Relaxed structures: Ag2InF5

Biaxial strain was applied to Ag2InF5 in the (010) plane. Positive strain is tensile. Indices refer to the conventional cell of the ordered crystal (Cmcm). The atoms and the rest of the lattice relaxed, so that the only stress is the imposed one.

Ag2InF5 (Cmcm), -1% biaxial strain in the (010) plane, relaxed in r2SCAN (VASP):
{"group": "Cmcm", "cell": {"a": 4.189, "b": 12.695, "c": 10.271}, "sites": [["Ag", "8f", 0, 0.1247, 0.6073], ["F", "4c", 0, 0.307, 0.75], ["F", "8f", 0, 0.0576, 0.1116], ["F", "8f", 0, 0.2896, 0.1067], ["In", "4c", 0, 0.1732, 0.25]]}

Ag2InF5 (Cmcm), -1% biaxial strain in the (010) plane, relaxed in PBEsol (Quantum ESPRESSO):
{"group": "Cmcm", "cell": {"a": 4.198, "b": 12.594, "c": 10.257}, "sites": [["Ag", "8f", 0, 0.1193, 0.6119], ["F", "4c", 0, 0.3024, 0.75], ["F", "8f", 0, 0.0635, 0.1101], ["F", "8f", 0, 0.2985, 0.1087], ["In", "4c", 0, 0.1794, 0.25]]}

Ag2InF5 (Cmcm), -0.5% biaxial strain in the (010) plane, relaxed in r2SCAN (VASP):
{"group": "Cmcm", "cell": {"a": 4.211, "b": 12.641, "c": 10.322}, "sites": [["Ag", "8f", 0, 0.1251, 0.607], ["F", "4c", 0, 0.3072, 0.75], ["F", "8f", 0, 0.058, 0.1116], ["F", "8f", 0, 0.2903, 0.1074], ["In", "4c", 0, 0.1735, 0.25]]}

Ag2InF5 (Cmcm), -0.5% biaxial strain in the (010) plane, relaxed in PBEsol (Quantum ESPRESSO):
{"group": "Cmcm", "cell": {"a": 4.219, "b": 12.539, "c": 10.309}, "sites": [["Ag", "8f", 0, 0.1193, 0.612], ["F", "4c", 0, 0.3023, 0.75], ["F", "8f", 0, 0.0642, 0.11], ["F", "8f", 0, 0.2996, 0.1095], ["In", "4c", 0, 0.1799, 0.25]]}

Ag2InF5 (Cmcm), +0.5% biaxial strain in the (010) plane, relaxed in r2SCAN (VASP):
{"group": "Cmcm", "cell": {"a": 4.253, "b": 12.531, "c": 10.426}, "sites": [["Ag", "8f", 0, 0.1263, 0.606], ["F", "4c", 0, 0.3075, 0.75], ["F", "8f", 0, 0.0584, 0.1116], ["F", "8f", 0, 0.2914, 0.1088], ["In", "4c", 0, 0.1737, 0.25]]}

Ag2InF5 (Cmcm), +0.5% biaxial strain in the (010) plane, relaxed in PBEsol (Quantum ESPRESSO):
{"group": "Cmcm", "cell": {"a": 4.261, "b": 12.428, "c": 10.413}, "sites": [["Ag", "8f", 0, 0.1197, 0.612], ["F", "4c", 0, 0.302, 0.75], ["F", "8f", 0, 0.0654, 0.1099], ["F", "8f", 0, 0.3016, 0.1111], ["In", "4c", 0, 0.1809, 0.25]]}

Ag2InF5 (Cmcm), +1% biaxial strain in the (010) plane, relaxed in r2SCAN (VASP):
{"group": "Cmcm", "cell": {"a": 4.274, "b": 12.476, "c": 10.478}, "sites": [["Ag", "8f", 0, 0.127, 0.6052], ["F", "4c", 0, 0.3075, 0.75], ["F", "8f", 0, 0.0585, 0.1118], ["F", "8f", 0, 0.2918, 0.1094], ["In", "4c", 0, 0.1739, 0.25]]}

Ag2InF5 (Cmcm), +1% biaxial strain in the (010) plane, relaxed in PBEsol (Quantum ESPRESSO):
{"group": "Cmcm", "cell": {"a": 4.283, "b": 12.376, "c": 10.465}, "sites": [["Ag", "8f", 0, 0.1193, 0.6122], ["F", "4c", 0, 0.3012, 0.75], ["F", "8f", 0, 0.0666, 0.11], ["F", "8f", 0, 0.3033, 0.1121], ["In", "4c", 0, 0.182, 0.25]]}

Ag2InF5 (Cmcm), +1% biaxial strain in the (010) plane, other dimensions held, relaxed in r2SCAN (VASP):
{"group": "Cmcm", "cell": {"a": 4.274, "b": 12.585, "c": 10.478}, "sites": [["Ag", "8f", 0, 0.1259, 0.6055], ["F", "4c", 0, 0.3066, 0.75], ["F", "8f", 0, 0.0592, 0.1122], ["F", "8f", 0, 0.2921, 0.1101], ["In", "4c", 0, 0.1744, 0.25]]}

Ag2InF5 (Cmcm), +1% biaxial strain in the (010) plane, other dimensions held, relaxed in PBEsol (Quantum ESPRESSO):
{"group": "Cmcm", "cell": {"a": 4.283, "b": 12.483, "c": 10.465}, "sites": [["Ag", "8f", 0, 0.1179, 0.6124], ["F", "4c", 0, 0.2997, 0.75], ["F", "8f", 0, 0.0675, 0.1105], ["F", "8f", 0, 0.3038, 0.1128], ["In", "4c", 0, 0.1828, 0.25]]}
